Relaxed structures: Cd2MnS3

Films of Cd2MnS3 with (010) faces were cut to different thicknesses. Each has the bulk's composition, and bare surfaces. Indices refer to the conventional cell of the ordered crystal (Imm2). On the cubic axes of the simpler crystal in which Mn and Cd aren't told apart, (010) is of the type {110}. The in-plane lattice was held at the bulk's, and all atoms relaxed.

The (010) surface of Cd2MnS3 (Imm2), 6.0 Å film, spin-polarized, relaxed in PBEsol (GPAW):
6
Lattice="4.0519 0 0 0 5.6965 0 0 0 16.9763" pbc="T T F"
S 2.026 1.475 6.413
Cd 0 0.207 6.897
Mn 2.026 2.633 8.488
S 0 3.971 8.488
Cd 0 0.207 10.079
S 2.026 1.475 10.563

The (010) surface of Cd2MnS3 (Imm2), 12.1 Å film, spin-polarized, relaxed in PBEsol (GPAW):
12
Lattice="4.0519 0 0 0 5.6965 0 0 0 23.0247" pbc="T T F"
S 2.026 1.535 6.388
Cd 0 0.337 7.03
Mn 2.026 2.764 8.382
S 0 4.057 8.52
S 2.026 1.39 10.358
Cd 0 5.582 10.555
Cd 2.026 2.733 12.47
S 0 4.239 12.667
S 2.026 1.209 14.505
Mn 0 5.613 14.642
Cd 2.026 3.186 15.994
S 0 4.383 16.637

The (010) surface of Cd2MnS3 (Imm2), 18.1 Å film, spin-polarized, relaxed in PBEsol (GPAW):
18
Lattice="4.0519 0 0 0 5.6965 0 0 0 29.073" pbc="T T F"
S 2.026 1.575 6.39
Cd 0 0.371 7.015
Mn 2.026 2.793 8.393
S 0 4.089 8.502
S 2.026 1.437 10.38
Cd 0 5.627 10.52
Cd 2.026 2.76 12.525
S 0 4.257 12.616
S 2.026 1.233 14.537
Mn 0 5.644 14.537
Cd 2.026 2.76 16.549
S 0 4.257 16.457
Cd 0 5.627 18.553
S 2.026 1.437 18.694
S 0 4.089 20.571
Mn 2.026 2.793 20.68
Cd 0 0.371 22.058
S 2.026 1.575 22.683
